Relaxed structures: SnTiN2

Hydrostatic pressure was applied to SnTiN2. The atoms and the lattice relaxed at each pressure.

SnTiN2 (R-3m), at 5 GPa, relaxed in PBEsol (Quantum ESPRESSO):
{"group": "R-3m", "cell": {"a": 3.058, "c": 17.339}, "sites": [["N", "6c", 0, 0, 0.2304], ["Sn", "3a", 0, 0, 0], ["Ti", "3b", 0, 0, 0.5]]}

SnTiN2 (R-3m), at 10 GPa, relaxed in PBEsol (Quantum ESPRESSO):
{"group": "R-3m", "cell": {"a": 3.032, "c": 17.201}, "sites": [["N", "6c", 0, 0, 0.2311], ["Sn", "3a", 0, 0, 0], ["Ti", "3b", 0, 0, 0.5]]}

SnTiN2 (R-3m), at 15 GPa, relaxed in PBEsol (Quantum ESPRESSO):
{"group": "R-3m", "cell": {"a": 3.008, "c": 17.075}, "sites": [["N", "6c", 0, 0, 0.2318], ["Sn", "3a", 0, 0, 0], ["Ti", "3b", 0, 0, 0.5]]}
